Relaxed structures: Pd13In3

One point defect at a time was put into Pd13In3: Pd vacancy (site 2 of 7); Pd vacancy (site 4 of 7); Pd vacancy (site 5 of 7). The perfect cell has 32 atoms. Its lattice was held, and the atoms relaxed.

Pd13In3 (Amm2), relaxed in r2SCAN:
{"group": "Amm2", "cell": {"a": 8.145, "b": 7.598, "c": 8.144}, "sites": [["In", "2b", 0.5, 0, 0.5411], ["In", "4c", 0.2376, 0, 0.2434], ["Pd", "2a", 0, 0, 0.0003], ["Pd", "2a", 0, 0, 0.5079], ["Pd", "2b", 0.5, 0, 0.9982], ["Pd", "4c", 0.2501, 0, 0.7633], ["Pd", "4d", 0, 0.2463, 0.755], ["Pd", "4e", 0.5, 0.2287, 0.2665], ["Pd", "8f", 0.2508, 0.2428, 0.5048]]}

Pd13In3 (Amm2), relaxed in PBEsol:
{"group": "Amm2", "cell": {"a": 8.06, "b": 7.581, "c": 8.059}, "sites": [["In", "2b", 0.5, 0, 0.5382], ["In", "4c", 0.2385, 0, 0.2445], ["Pd", "2a", 0, 0, 0.0001], ["Pd", "2a", 0, 0, 0.5092], ["Pd", "2b", 0.5, 0, 0.9986], ["Pd", "4c", 0.2493, 0, 0.763], ["Pd", "4d", 0, 0.2461, 0.7554], ["Pd", "4e", 0.5, 0.2322, 0.2658], ["Pd", "8f", 0.25, 0.244, 0.5049]]}

Pd13In3 (Amm2), relaxed in r2SCAN+D3(BJ)-ATM:
{"group": "Amm2", "cell": {"a": 8.124, "b": 7.572, "c": 8.116}, "sites": [["In", "2b", 0.5, 0, 0.5407], ["In", "4c", 0.2378, 0, 0.2436], ["Pd", "2a", 0, 0, 0.0003], ["Pd", "2a", 0, 0, 0.508], ["Pd", "2b", 0.5, 0, 0.9982], ["Pd", "4c", 0.2502, 0, 0.7633], ["Pd", "4d", 0, 0.2464, 0.755], ["Pd", "4e", 0.5, 0.2288, 0.2663], ["Pd", "8f", 0.2509, 0.2428, 0.5048]]}

A neutral Pd vacancy (site 2 of 7) in Pd13In3 (Amm2), 32-atom cell, relaxed in r2SCAN:
{"group": "Pmm2", "cell": {"a": 7.598, "b": 8.145, "c": 8.144}, "sites": [["In", "1b", 0, 0.5, 0.5407], ["In", "1d", 0.5, 0.5, 0.0421], ["In", "2g", 0, 0.2363, 0.2434], ["In", "2h", 0.5, 0.2366, 0.7398], ["Pd", "1a", 0, 0, 0.9992], ["Pd", "1b", 0, 0.5, 0.0025], ["Pd", "1c", 0.5, 0, 0.004], ["Pd", "1c", 0.5, 0, 0.4993], ["Pd", "1d", 0.5, 0.5, 0.5007], ["Pd", "2e", 0.2397, 0, 0.7501], ["Pd", "2e", 0.2522, 0, 0.2542], ["Pd", "2f", 0.2303, 0.5, 0.2697], ["Pd", "2f", 0.2692, 0.5, 0.767], ["Pd", "2g", 0, 0.2514, 0.7657], ["Pd", "2h", 0.5, 0.2494, 0.2667], ["Pd", "4i", 0.2335, 0.2431, 0.5039], ["Pd", "4i", 0.2583, 0.2503, 0.0049]]}

A neutral Pd vacancy (site 2 of 7) in Pd13In3 (Amm2), 32-atom cell, relaxed in PBEsol:
{"group": "Pmm2", "cell": {"a": 7.581, "b": 8.06, "c": 8.059}, "sites": [["In", "1b", 0, 0.5, 0.5377], ["In", "1d", 0.5, 0.5, 0.039], ["In", "2g", 0, 0.2361, 0.2456], ["In", "2h", 0.5, 0.2375, 0.7416], ["Pd", "1a", 0, 0, 0.9991], ["Pd", "1b", 0, 0.5, 0.0025], ["Pd", "1c", 0.5, 0, 0.0054], ["Pd", "1c", 0.5, 0, 0.4996], ["Pd", "1d", 0.5, 0.5, 0.5008], ["Pd", "2e", 0.2392, 0, 0.7504], ["Pd", "2e", 0.2534, 0, 0.2545], ["Pd", "2f", 0.2331, 0.5, 0.2686], ["Pd", "2f", 0.2658, 0.5, 0.7663], ["Pd", "2g", 0, 0.2504, 0.7649], ["Pd", "2h", 0.5, 0.249, 0.266], ["Pd", "4i", 0.236, 0.2432, 0.5043], ["Pd", "4i", 0.2566, 0.2494, 0.005]]}

A neutral Pd vacancy (site 2 of 7) in Pd13In3 (Amm2), 32-atom cell, relaxed in r2SCAN+D3(BJ)-ATM:
{"group": "Pmm2", "cell": {"a": 7.572, "b": 8.124, "c": 8.116}, "sites": [["In", "1b", 0, 0.5, 0.5403], ["In", "1d", 0.5, 0.5, 0.0416], ["In", "2g", 0, 0.2365, 0.2432], ["In", "2h", 0.5, 0.2368, 0.7397], ["Pd", "1a", 0, 0, 0.9991], ["Pd", "1b", 0, 0.5, 0.0025], ["Pd", "1c", 0.5, 0, 0.0044], ["Pd", "1c", 0.5, 0, 0.4993], ["Pd", "1d", 0.5, 0.5, 0.5008], ["Pd", "2e", 0.24, 0, 0.7503], ["Pd", "2e", 0.2518, 0, 0.2544], ["Pd", "2f", 0.2306, 0.5, 0.2696], ["Pd", "2f", 0.269, 0.5, 0.7669], ["Pd", "2g", 0, 0.2513, 0.7657], ["Pd", "2h", 0.5, 0.2493, 0.2669], ["Pd", "4i", 0.2329, 0.2427, 0.5039], ["Pd", "4i", 0.2586, 0.2504, 0.0049]]}

A neutral Pd vacancy (site 4 of 7) in Pd13In3 (Amm2), 32-atom cell, relaxed in r2SCAN:
31
Lattice="0 7.5979 0 0 0 -8.1441 -8.1451 0 0" pbc="T T T"
Pd -8.142 0 -8.143
Pd -6.092 1.914 -8.142
Pd -2.034 1.96 -8.099
Pd -8.114 3.799 -8.1
Pd -2.034 5.638 -8.099
Pd -6.092 5.684 -8.142
In -4.082 3.799 -7.793
In -6.213 0 -6.164
In -1.952 0 -6.159
Pd -0.003 1.93 -6.073
Pd -0.003 5.668 -6.073
Pd -4.084 1.718 -5.973
Pd -6.117 3.799 -6.011
Pd -2.041 3.799 -5.994
Pd -4.084 5.88 -5.973
Pd -8.138 3.799 -4.065
Pd -4.089 3.799 -4.097
Pd -0.022 0 -4.029
Pd -6.11 1.822 -4.019
Pd -2.065 1.841 -4.028
Pd -6.11 5.776 -4.019
Pd -2.065 5.757 -4.028
In -4.167 0 -3.616
In -6.21 3.799 -2.091
In -1.871 3.799 -2.084
Pd -8.108 1.818 -2.005
Pd -8.108 5.78 -2.005
Pd -2.033 0 -1.928
Pd -4.044 2.102 -1.898
Pd -4.044 5.496 -1.898
Pd -4.076 0 -0.058

A neutral Pd vacancy (site 4 of 7) in Pd13In3 (Amm2), 32-atom cell, relaxed in PBEsol:
31
Lattice="0 7.5813 0 0 0 -8.0589 -8.0604 0 0" pbc="T T T"
Pd -6.037 1.902 -8.053
Pd -6.037 5.679 -8.053
Pd -2.006 1.944 -8.015
Pd -8.032 3.791 -8.001
Pd -2.006 5.637 -8.015
In -4.037 3.791 -7.737
In -6.137 0 -6.091
In -1.941 0 -6.083
Pd -0.003 1.923 -6.005
Pd -6.059 3.791 -5.952
Pd -0.003 5.658 -6.005
Pd -4.041 1.744 -5.917
Pd -2.011 3.791 -5.935
Pd -4.041 5.837 -5.917
Pd -4.042 3.791 -4.051
Pd -0.015 0 -3.972
Pd -6.054 1.838 -3.983
Pd -2.036 1.843 -3.985
Pd -8.058 3.791 -4.025
Pd -6.054 5.743 -3.983
Pd -2.036 5.738 -3.985
In -4.132 0 -3.602
In -6.14 3.791 -2.059
In -1.864 3.791 -2.054
Pd -8.025 1.814 -1.98
Pd -8.025 5.768 -1.98
Pd -2.006 0 -1.912
Pd -4.004 2.069 -1.884
Pd -4.004 5.513 -1.884
Pd -4.033 0 -0.052
Pd -8.055 0 -0.001

A neutral Pd vacancy (site 4 of 7) in Pd13In3 (Amm2), 32-atom cell, relaxed in r2SCAN+D3(BJ)-ATM:
31
Lattice="0 7.5717 0 0 0 -8.1157 -8.1241 0 0" pbc="T T T"
Pd -8.12 0 -8.115
Pd -6.076 1.906 -8.115
Pd -2.03 1.953 -8.07
Pd -8.094 3.786 -8.072
Pd -2.03 5.618 -8.07
Pd -6.076 5.666 -8.115
In -4.073 3.786 -7.77
In -6.195 0 -6.141
In -1.948 0 -6.136
Pd -0.003 1.923 -6.052
Pd -0.003 5.649 -6.052
Pd -4.074 1.712 -5.953
Pd -6.1 3.786 -5.989
Pd -2.037 3.786 -5.974
Pd -4.074 5.86 -5.953
Pd -4.079 3.786 -4.083
Pd -0.022 0 -4.013
Pd -6.093 1.813 -4.002
Pd -2.06 1.836 -4.014
Pd -8.117 3.786 -4.05
Pd -2.06 5.736 -4.014
Pd -6.093 5.759 -4.002
In -4.154 0 -3.609
In -6.193 3.786 -2.082
In -1.868 3.786 -2.075
Pd -8.086 1.81 -1.997
Pd -8.086 5.761 -1.997
Pd -2.029 0 -1.922
Pd -4.034 2.092 -1.893
Pd -4.034 5.479 -1.893
Pd -4.066 0 -0.06

A neutral Pd vacancy (site 5 of 7) in Pd13In3 (Amm2), 32-atom cell, relaxed in r2SCAN:
31
Lattice="0 7.5979 0 0 0 -8.1441 -8.1451 0 0" pbc="T T T"
Pd 0 0.013 -8.129
Pd -6.1 1.938 -8.121
Pd -2.045 1.938 -8.121
Pd -6.116 5.65 -8.072
Pd -2.03 5.65 -8.072
Pd 0 3.752 -8.026
In -4.073 3.812 -7.778
In -6.291 0.09 -6.145
In -1.854 0.09 -6.145
Pd 0 5.666 -6.063
Pd -4.073 1.729 -5.978
Pd -6.155 3.735 -6.009
Pd -1.99 3.735 -6.009
Pd -4.073 5.905 -5.982
Pd 0 3.737 -4.109
Pd -4.073 3.817 -4.113
Pd -6.121 5.743 -4.063
Pd -2.024 5.743 -4.063
Pd 0 0.027 -4.035
Pd -6.091 1.842 -4.021
Pd -2.054 1.842 -4.021
In -4.073 7.579 -3.739
In -6.221 3.818 -2.086
In -1.924 3.818 -2.086
Pd 0 1.873 -1.992
Pd 0 5.711 -1.998
Pd -4.073 2.087 -1.911
Pd -4.073 5.528 -1.891
Pd -6.115 7.585 -1.935
Pd -2.031 7.585 -1.935
Pd -4.073 0.004 -0.022

A neutral Pd vacancy (site 5 of 7) in Pd13In3 (Amm2), 32-atom cell, relaxed in PBEsol:
31
Lattice="0 7.5813 0 0 0 -8.0589 -8.0604 0 0" pbc="T T T"
Pd 0 0.009 -8.055
Pd -6.043 1.927 -8.036
Pd -2.017 1.927 -8.036
Pd -6.057 5.646 -7.987
Pd -2.003 5.646 -7.987
Pd 0 3.743 -7.93
In -4.03 3.802 -7.723
In -6.224 0.091 -6.073
In -1.837 0.091 -6.073
Pd 0 5.651 -5.997
Pd -4.03 1.75 -5.92
Pd -6.093 3.731 -5.947
Pd -1.967 3.731 -5.947
Pd -4.03 5.863 -5.926
Pd 0 3.732 -4.067
Pd -4.03 3.805 -4.067
Pd 0 0.019 -3.968
Pd -6.038 1.848 -3.978
Pd -2.022 1.848 -3.978
Pd -6.061 5.721 -4.019
Pd -2 5.721 -4.019
In -4.03 7.566 -3.727
In -6.145 3.808 -2.056
In -1.916 3.808 -2.056
Pd 0 1.871 -1.968
Pd 0 5.696 -1.972
Pd -4.03 2.051 -1.898
Pd -4.03 5.548 -1.878
Pd -6.057 7.569 -1.917
Pd -2.004 7.569 -1.917
Pd -4.03 0.005 -0.016

A neutral Pd vacancy (site 5 of 7) in Pd13In3 (Amm2), 32-atom cell, relaxed in r2SCAN+D3(BJ)-ATM:
31
Lattice="0 7.5717 0 0 0 -8.1157 -8.1241 0 0" pbc="T T T"
Pd 0 0.013 -8.099
Pd -6.085 1.932 -8.092
Pd -2.039 1.932 -8.092
Pd 0 3.737 -7.996
Pd -6.1 5.629 -8.043
Pd -2.025 5.629 -8.043
In -4.062 3.799 -7.755
In -6.276 0.092 -6.122
In -1.848 0.092 -6.122
Pd -4.062 1.724 -5.957
Pd -6.14 3.721 -5.988
Pd -1.984 3.721 -5.988
Pd 0 5.646 -6.042
Pd -4.062 5.885 -5.963
Pd 0 3.721 -4.097
Pd -4.062 3.805 -4.098
Pd 0 0.028 -4.023
Pd -6.075 1.836 -4.007
Pd -2.049 1.836 -4.007
Pd -6.105 5.723 -4.049
Pd -2.019 5.723 -4.049
In -4.062 7.553 -3.73
In -6.204 3.805 -2.077
In -1.92 3.805 -2.077
Pd 0 1.866 -1.984
Pd 0 5.692 -1.991
Pd -4.062 2.079 -1.905
Pd -4.062 5.512 -1.885
Pd -6.099 7.558 -1.928
Pd -2.025 7.558 -1.928
Pd -4.062 0.004 -0.021
